Relaxed structures: Cu2ZnSnSeTe3

One point defect at a time was put into Cu2ZnSnSeTe3: Cu vacancy; Sn vacancy. The perfect cell has 32 atoms. Its lattice was held, and the atoms relaxed.

A neutral Cu vacancy in Cu2ZnSnSeTe3 (Cm), 32-atom cell, relaxed in r2SCAN:
31
Lattice="0 8.53 0 8.4811 -4.265 -6.0056 -8.4994 -4.265 -6.0163" pbc="T T T"
Te -0.075 -4.259 -10.734
Se 0.087 -0.006 -10.7
Zn 2.09 0.007 -9.185
Zn -2.21 -4.311 -9.114
Sn 2.228 -4.297 -9.115
Sn -2.016 0.043 -9.104
Te -6.361 -2.021 -7.455
Te 2.103 -2.041 -7.452
Te -2.163 -2.217 -7.45
Te 6.358 -2.222 -7.445
Te 2.088 2.014 -7.426
Te -6.272 2.069 -7.418
Te -2.252 2.216 -7.409
Te 6.367 2.224 -7.416
Cu -8.434 2.235 -6.061
Cu -0.077 2.255 -6.056
Cu -8.482 -2.238 -6.02
Cu -0.026 -2.234 -6.016
Cu 4.235 -2.02 -6.005
Cu 4.232 2.021 -6.001
Cu -4.258 -2.035 -5.916
Te -4.289 4.185 -4.799
Se -4.205 0.018 -4.668
Te -0.113 0.015 -4.732
Se 4.303 0.001 -4.656
Se 0.062 4.268 -4.677
Te 4.179 4.266 -4.716
Zn -2.286 -0.026 -3.136
Sn 2.171 -0.017 -3.094
Sn -2.075 4.283 -3.131
Zn 2.009 4.333 -3.106

A neutral Cu vacancy in Cu2ZnSnSeTe3 (Cm), 32-atom cell, relaxed in PBEsol:
31
Lattice="0 8.4662 0 8.431 -4.2331 -5.9413 -8.4509 -4.2331 -5.9542" pbc="T T T"
Te -0.1 -4.23 -10.63
Se 0.095 -0.01 -10.614
Zn 2.081 0.003 -9.108
Zn -2.207 -4.289 -9.002
Sn 2.214 -4.264 -9.025
Sn -2.002 0.051 -8.998
Te 6.318 -2.22 -7.354
Te -6.324 -1.989 -7.354
Te 2.09 -2.01 -7.36
Te -2.156 -2.211 -7.348
Te -6.203 2.049 -7.289
Te 2.073 1.981 -7.337
Te -2.284 2.206 -7.27
Te 6.328 2.221 -7.325
Cu -8.437 -2.222 -5.957
Cu -0.025 -2.217 -5.952
Cu -0.082 2.242 -5.997
Cu 4.209 -2.003 -5.941
Cu 4.204 2.004 -5.936
Cu -4.236 -2.019 -5.846
Te -4.265 4.127 -4.8
Se -4.176 0.043 -4.669
Te -0.12 0.016 -4.699
Te 4.146 4.235 -4.678
Se 4.293 -0.001 -4.622
Se 0.088 4.238 -4.649
Zn -2.282 -0.025 -3.119
Sn 2.16 -0.018 -3.053
Sn -2.058 4.249 -3.108
Zn 2.005 4.311 -3.063
Cu 0.067 6.446 -0.048

A neutral Sn vacancy in Cu2ZnSnSeTe3 (Cm), 32-atom cell, relaxed in r2SCAN:
31
Lattice="0 8.53 0 8.4811 -4.265 -6.0056 -8.4994 -4.265 -6.0163" pbc="T T T"
Cu 0.037 -6.577 -11.951
Cu 0.037 -1.953 -11.951
Te -0.09 -4.265 -10.714
Se 0.037 0 -10.63
Zn 1.944 0 -9.202
Sn 2.193 -4.265 -9.093
Zn -2.234 -4.265 -8.984
Te -2.17 -2.053 -7.594
Te -2.17 2.053 -7.594
Te -6.379 -1.998 -7.458
Te -6.379 1.998 -7.458
Te 6.361 -2.22 -7.397
Te 2.107 -2.028 -7.407
Te 2.107 2.028 -7.407
Te 6.361 2.22 -7.397
Cu -0.128 -2.243 -6.103
Cu -4.179 -2.036 -6.066
Cu -4.179 2.036 -6.066
Cu -0.128 2.243 -6.103
Cu 4.216 -2.097 -5.91
Cu 4.216 2.097 -5.91
Te -4.324 4.265 -4.761
Se -4.177 0 -4.671
Te -0.098 0 -4.745
Se 0.034 4.265 -4.749
Se 4.31 0 -4.639
Te 4.314 4.265 -4.566
Zn 2.078 4.265 -3.279
Zn -2.219 0 -3.104
Sn 2.194 0 -3.093
Sn -2.039 4.265 -3.116

A neutral Sn vacancy in Cu2ZnSnSeTe3 (Cm), 32-atom cell, relaxed in PBEsol:
31
Lattice="0 8.4662 0 8.431 -4.2331 -5.9413 -8.4509 -4.2331 -5.9542" pbc="T T T"
Cu 0.024 -6.529 -11.817
Cu 0.024 -1.937 -11.817
Te -0.106 -4.233 -10.611
Se 0.001 0 -10.49
Zn 1.943 0 -9.108
Sn 2.188 -4.233 -8.995
Zn -2.22 -4.233 -8.874
Te -2.161 -1.992 -7.542
Te -2.161 1.992 -7.542
Te -6.353 -1.963 -7.359
Te -6.353 1.963 -7.359
Te 6.319 -2.217 -7.293
Te 2.101 -1.997 -7.302
Te 2.101 1.997 -7.302
Te 6.319 2.217 -7.293
Cu -0.129 -2.219 -6.049
Cu -4.16 -2.012 -6.013
Cu -4.16 2.012 -6.013
Cu -0.129 2.219 -6.049
Cu 4.198 -2.079 -5.832
Cu 4.198 2.079 -5.832
Se -4.135 0 -4.655
Te -0.113 0 -4.72
Te -4.308 4.233 -4.745
Se 0.042 4.233 -4.744
Se 4.309 0 -4.599
Te 4.335 4.233 -4.479
Zn 2.062 4.233 -3.259
Zn -2.21 0 -3.075
Sn 2.178 0 -3.058
Sn -2.027 4.233 -3.088
